Relaxed structures: Pb2Sn2S3Te

One point defect at a time was put into Pb2Sn2S3Te: S vacancy (next to 2 Pb and 4 Sn); Sn vacancy; S-on-Pb antisite. The perfect cell has 32 atoms. Its lattice was held, and the atoms relaxed.

Pb2Sn2S3Te (P-1), relaxed in PBEsol:
{"group": "P-1", "cell": {"a": 4.213, "b": 7.255, "c": 7.311, "alpha": 99.38, "beta": 106.75, "gamma": 90.0}, "sites": [["Pb", "2i", 0.3615, 0.1399, 0.7227], ["S", "1e", 0.5, 0.5, 0], ["S", "2i", 0.2626, 0.7412, 0.5269], ["Sn", "2i", 0.1246, 0.392, 0.2491], ["Te", "1a", 0, 0, 0]]}

A neutral S vacancy (next to 2 Pb and 4 Sn) in Pb2Sn2S3Te (P-1), 32-atom cell, relaxed in r2SCAN:
{"group": "P-1", "cell": {"a": 9.553, "b": 9.553, "c": 11.254, "alpha": 64.95, "beta": 89.58, "gamma": 72.25}, "sites": [["Pb", "2i", 0.0328, 0.0773, 0.162], ["Pb", "2i", 0.2215, 0.4239, 0.0843], ["Pb", "2i", 0.2717, 0.5707, 0.4435], ["Pb", "2i", 0.4462, 0.9536, 0.3175], ["S", "1e", 0.5, 0.5, 0], ["S", "2i", 0.0786, 0.6053, 0.8183], ["S", "2i", 0.1823, 0.9277, 0.4378], ["S", "2i", 0.2308, 0.9713, 0.7459], ["S", "2i", 0.3157, 0.1613, 0.989], ["S", "2i", 0.4997, 0.6515, 0.3082], ["Sn", "2i", 0.0974, 0.1735, 0.4991], ["Sn", "2i", 0.1625, 0.3504, 0.7579], ["Sn", "2i", 0.3294, 0.695, 0.7221], ["Sn", "2i", 0.4189, 0.7934, 0.0441], ["Te", "2i", 0.1036, 0.7368, 0.1466], ["Te", "2i", 0.3756, 0.2532, 0.4064]]}

A neutral S vacancy (next to 2 Pb and 4 Sn) in Pb2Sn2S3Te (P-1), 32-atom cell, relaxed in PBEsol:
{"group": "P-1", "cell": {"a": 9.423, "b": 9.431, "c": 11.108, "alpha": 64.95, "beta": 89.55, "gamma": 72.27}, "sites": [["Pb", "2i", 0.0315, 0.081, 0.1667], ["Pb", "2i", 0.214, 0.4333, 0.0794], ["Pb", "2i", 0.2761, 0.5731, 0.4373], ["Pb", "2i", 0.4606, 0.9442, 0.3231], ["S", "1e", 0.5, 0.5, 0], ["S", "2i", 0.0688, 0.608, 0.7968], ["S", "2i", 0.1836, 0.9142, 0.4476], ["S", "2i", 0.2485, 0.9801, 0.7524], ["S", "2i", 0.3069, 0.1385, 0.0227], ["S", "2i", 0.4744, 0.3652, 0.6942], ["Sn", "2i", 0.081, 0.1859, 0.4909], ["Sn", "2i", 0.1734, 0.3187, 0.7671], ["Sn", "2i", 0.3377, 0.6902, 0.7247], ["Sn", "2i", 0.4101, 0.8069, 0.0289], ["Te", "2i", 0.1142, 0.7492, 0.1379], ["Te", "2i", 0.3668, 0.259, 0.3867]]}

A neutral Sn vacancy in Pb2Sn2S3Te (P-1), 32-atom cell, relaxed in r2SCAN:
31
Lattice="5.8248 -2.133 7.2647 7.0934 6.399 0.0205 -8.3621 2.133 7.2237" pbc="T T T"
Pb 4.984 4.335 0.987
S 3.01 2.328 1.956
Sn 1.199 4.053 2.746
Sn 1.165 -0.042 2.824
S -0.457 1.979 3.474
S 6.606 4.562 3.708
Sn 4.354 2.127 4.348
Sn 4.48 6.295 4.475
S 2.673 0.145 5.024
S 2.908 4.192 5.385
S -4.462 1.986 5.535
Pb 0.726 6.361 6.079
Pb 0.758 2.157 6.337
Pb 7.955 4.269 6.28
Te 5.893 2.126 7.223
Te -1.294 0.052 7.346
Te -1.345 4.251 7.27
Pb -3.472 2.081 8.164
Pb 3.697 4.179 8.252
Pb 3.676 0.004 8.498
S 1.78 2.216 9.001
S 9.062 4.281 9.215
S 1.958 6.344 9.448
Sn 0.006 4.037 9.947
Sn -0.089 -0.012 10.129
S -1.755 1.99 10.915
S 5.118 4.556 10.942
Sn 3.26 6.241 11.707
S 1.582 4.522 12.743
Pb -0.264 2.129 13.318
Te -2.457 0.109 14.428

A neutral Sn vacancy in Pb2Sn2S3Te (P-1), 32-atom cell, relaxed in PBEsol:
31
Lattice="5.7472 -2.1064 7.1645 7.001 6.3193 0.0185 -8.2549 2.1064 7.1275" pbc="T T T"
Pb 4.909 4.248 0.926
S 3.004 2.187 1.965
Sn 1.204 0.036 2.828
Sn 1.266 4.12 2.846
S -0.526 1.964 3.528
S 6.389 4.282 3.608
Sn 4.484 2.091 4.36
Sn 4.476 6.311 4.381
S 2.756 0.085 5.25
S -4.384 1.956 5.259
S 2.802 4.19 5.254
Pb 7.864 4.224 6.108
Pb 0.819 6.283 6.17
Pb 0.832 2.12 6.25
Te -1.39 4.202 7.064
Te 5.8 -2.027 7.154
Te -1.298 0.015 7.191
Te 5.813 2.086 7.165
Pb -3.419 2.081 8.055
Pb 3.638 0.051 8.282
Pb 3.658 4.14 8.271
S 1.725 2.141 8.941
S 8.751 4.231 9.144
S 1.83 6.243 9.073
Sn -0.024 4.147 9.784
Sn -0.022 -0.057 9.979
S -1.867 2.095 10.723
S 5.188 4.386 10.747
Sn 3.223 6.236 11.511
S 1.458 4.379 12.482
Pb -0.305 2.131 13.162

A neutral S-on-Pb antisite in Pb2Sn2S3Te (P-1), 32-atom cell, relaxed in r2SCAN:
32
Lattice="5.8248 -2.133 7.2647 7.0934 6.399 0.0205 -8.3621 2.133 7.2237" pbc="T T T"
Pb 4.946 4.3 1.053
S 2.995 2.153 2.139
Sn 1.558 0.012 2.812
Sn 1.369 4.312 2.79
S -0.979 2.291 3.638
S 6.431 4 3.592
Sn 4.497 6.642 4.288
Sn 4.62 2.188 4.425
S -4.537 1.866 5.027
S 2.782 -0.125 5.372
S 2.84 4.033 5.546
Pb 1.015 2.04 6.181
Pb 0.983 6.358 6.193
Pb 7.902 4.404 6.296
Te -1.762 0.288 7.182
Te -1.388 4.121 7.219
Te -1.211 8.387 7.261
Te 5.838 2.079 7.367
S -2.847 2.327 7.988
Pb 3.755 -0.034 8.233
Pb 3.626 4.235 8.356
S 1.765 1.93 8.903
S 8.792 4.138 9.009
S 1.665 6.428 9.145
Sn -0.018 0.162 10.011
Sn 0.043 4.479 10.18
S 5.036 4.113 11.008
S -1.646 1.963 11.217
Sn 3.324 2.209 11.643
Sn 3.498 6.541 11.731
S 1.179 4.525 12.738
Pb -0.269 2.151 13.578

A neutral S-on-Pb antisite in Pb2Sn2S3Te (P-1), 32-atom cell, relaxed in PBEsol:
32
Lattice="5.7472 -2.1064 7.1645 7.001 6.3193 0.0185 -8.2549 2.1064 7.1275" pbc="T T T"
Pb 4.799 4.214 1.081
S 2.914 2.112 2.04
Sn 1.396 -0.017 2.772
Sn 1.297 4.163 2.806
S -0.785 2.184 3.594
S 6.321 4.084 3.576
Sn 4.457 6.408 4.224
Sn 4.606 2.056 4.344
S -4.387 1.981 5.025
S 2.691 -0.017 5.34
S 2.755 4.159 5.363
Pb 0.979 2.106 6.123
Pb 7.866 4.253 6.164
Pb 1.019 6.328 6.16
Te -1.5 0.179 7.051
Te -1.378 4.139 7.143
Te 5.723 2.097 7.214
Te -1.287 8.312 7.183
S -2.679 2.186 7.839
Pb 3.669 -0.022 8.139
Pb 3.614 4.208 8.228
S 1.705 2.07 8.928
S 8.615 4.179 8.931
S 1.675 6.31 9.029
Sn -0.037 0.083 9.94
Sn 0.022 4.308 10
S 4.985 4.206 10.821
S -1.766 2.038 11.026
Sn 3.26 2.131 11.443
Sn 3.352 6.402 11.514
S 1.321 4.317 12.513
Pb -0.33 2.058 13.396
